Computed properties of TiV2C3 (Immm)

This crystal was modelled from TiC (Fm-3m) by replacing 66.7% of the Ti by V in an ordered pattern.

Structure relaxed by PBEsol in the program VASP. Relaxed separately: the machine-learned potential PET-MAD-S 1.6.

Computing times, on virtual CPUs of a shared server
Method | k-points | One run
PBEsol (VASP) | 13×13×13 | 3.9 min on 1 CPU
PET-MAD-S 1.6 | n/a | under 1 s on 1 CPU
One run is the wall time to compute the 6-atom cell from scratch, at fixed geometry with those k-points, plus any analysis of its bands, orbitals and charges, which differs between methods.

The formation energy's elemental references include diamond-cubic C. The plasma energy is the unscreened one, from the bands' slopes on the Fermi surface, which was sampled on a fine grid of its own, and not on the k-mesh. It is not the plasmon's energy, which is shifted by transitions between bands. Among metals that have been measured, Drude fits to optical data mostly come within 10% of such values for simple and noble metals. They are up to about 40% lower for transition metals and their compounds, and lower still for strongly correlated ones. The mean over directions is a root mean square. The product ρλ of resistivity and mean free path follows from the Fermi surface alone, which was sampled on a fine grid of its own, and not on the k-mesh. It assumes one mean free path λ for all electrons, and gives neither ρ nor λ by itself. The smaller it is, the less resistivity a thin film's or wire's surfaces add. As a guide to real films it is rough: among metals that have been measured, fits to resistivity against thickness match it for some, and are larger for most, at times tenfold. The mean over directions is a harmonic one.

The crystal is orthorhombic (Immm). Its primitive cell in POSCAR format:
TiV2C3
1.0
-2.0859 0 -2.0859
0 -4.1797 0
-4.1707 2.0899 2.0848
C V Ti
3 2 1
Direct
0.9962 0.5038 0.0075
0.3371 0.1629 0.3258
0.6667 0.8333 0.6667
0.0019 0.9981 0.9962
0.3314 0.6686 0.3372
0.6667 0.3333 0.6667

Property | PBEsol | PET-MAD-S 1.6
Formation energy (eV/atom) | −0.661 | −0.741
Volume per atom (Å³) | 9.09 | 9.31
Drude plasma energy (mean over directions), in eV | 5.03 | n/a
Resistivity times mean free path, ρλ (mean over directions), in 10⁻¹⁶ Ω m² | 9.1 | n/a

It has no band gap in PBEsol, and the states at the Fermi level are mainly V d.

At 0 K, PET-MAD-S 1.6 finds no imaginary vibration in a supercell of 48 atoms.